Relaxed structures: LiPtAl2

One point defect at a time was put into LiPtAl2: Al-on-Li antisite; Al vacancy; Al-on-Pt antisite. The perfect cell has 32 atoms. Its lattice was held, and the atoms relaxed.

LiPtAl2 (Fm-3m), relaxed in r2SCAN (VASP):
{"group": "Fm-3m", "cell": {"a": 6.042}, "sites": [["Al", "8c", 0.25, 0.25, 0.25], ["Li", "4a", 0, 0, 0], ["Pt", "4b", 0, 0, 0.5]]}

A neutral Al-on-Li antisite in LiPtAl2 (Fm-3m), 32-atom cell, relaxed in r2SCAN (VASP):
{"group": "Fm-3m", "cell": {"a": 12.083}, "sites": [["Al", "4a", 0, 0, 0], ["Al", "32f", 0.1245, 0.1245, 0.3755], ["Al", "32f", 0.128, 0.128, 0.128], ["Li", "4b", 0, 0, 0.5], ["Li", "24d", 0, 0.25, 0.25], ["Pt", "8c", 0.25, 0.25, 0.25], ["Pt", "24e", 0, 0, 0.2481]]}

A neutral Al-on-Li antisite in LiPtAl2 (Fm-3m), 32-atom cell, relaxed in PBEsol (Quantum ESPRESSO):
{"group": "Fm-3m", "cell": {"a": 12.067}, "sites": [["Al", "4a", 0, 0, 0], ["Al", "32f", 0.1244, 0.1244, 0.3756], ["Al", "32f", 0.1281, 0.1281, 0.1281], ["Li", "4b", 0, 0, 0.5], ["Li", "24d", 0, 0.25, 0.25], ["Pt", "8c", 0.25, 0.25, 0.25], ["Pt", "24e", 0, 0, 0.248]]}

A neutral Al vacancy in LiPtAl2 (Fm-3m), 32-atom cell, relaxed in r2SCAN (VASP):
{"group": "F-43m", "cell": {"a": 12.083}, "sites": [["Al", "4b", 0, 0, 0.5], ["Al", "4c", 0.25, 0.25, 0.25], ["Al", "4d", 0.25, 0.25, 0.75], ["Al", "24f", 0, 0, 0.2539], ["Al", "24g", 0.0051, 0.25, 0.25], ["Li", "16e", 0.0977, 0.0977, 0.0977], ["Li", "16e", 0.1266, 0.1266, 0.6266], ["Pt", "16e", 0.1244, 0.1244, 0.3756], ["Pt", "16e", 0.1292, 0.1292, 0.8708]]}

A neutral Al vacancy in LiPtAl2 (Fm-3m), 32-atom cell, relaxed in PBEsol (Quantum ESPRESSO):
{"group": "F-43m", "cell": {"a": 12.067}, "sites": [["Al", "4b", 0, 0, 0.5], ["Al", "4c", 0.25, 0.25, 0.25], ["Al", "4d", 0.25, 0.25, 0.75], ["Al", "24f", 0, 0, 0.2534], ["Al", "24g", 0.005, 0.25, 0.25], ["Li", "16e", 0.0982, 0.0982, 0.0982], ["Li", "16e", 0.1264, 0.1264, 0.6264], ["Pt", "16e", 0.1244, 0.1244, 0.3756], ["Pt", "16e", 0.1291, 0.1291, 0.8709]]}

A neutral Al-on-Pt antisite in LiPtAl2 (Fm-3m), 32-atom cell, relaxed in r2SCAN (VASP):
{"group": "Fm-3m", "cell": {"a": 12.083}, "sites": [["Al", "4b", 0, 0, 0.5], ["Al", "32f", 0.124, 0.124, 0.124], ["Al", "32f", 0.1296, 0.1296, 0.3704], ["Li", "8c", 0.25, 0.25, 0.25], ["Li", "24e", 0, 0, 0.2518], ["Pt", "4a", 0, 0, 0], ["Pt", "24d", 0, 0.25, 0.25]]}

A neutral Al-on-Pt antisite in LiPtAl2 (Fm-3m), 32-atom cell, relaxed in PBEsol (Quantum ESPRESSO):
{"group": "Fm-3m", "cell": {"a": 12.067}, "sites": [["Al", "4b", 0, 0, 0.5], ["Al", "32f", 0.1241, 0.1241, 0.1241], ["Al", "32f", 0.1295, 0.1295, 0.3705], ["Li", "8c", 0.25, 0.25, 0.25], ["Li", "24e", 0, 0, 0.2508], ["Pt", "4a", 0, 0, 0], ["Pt", "24d", 0, 0.25, 0.25]]}
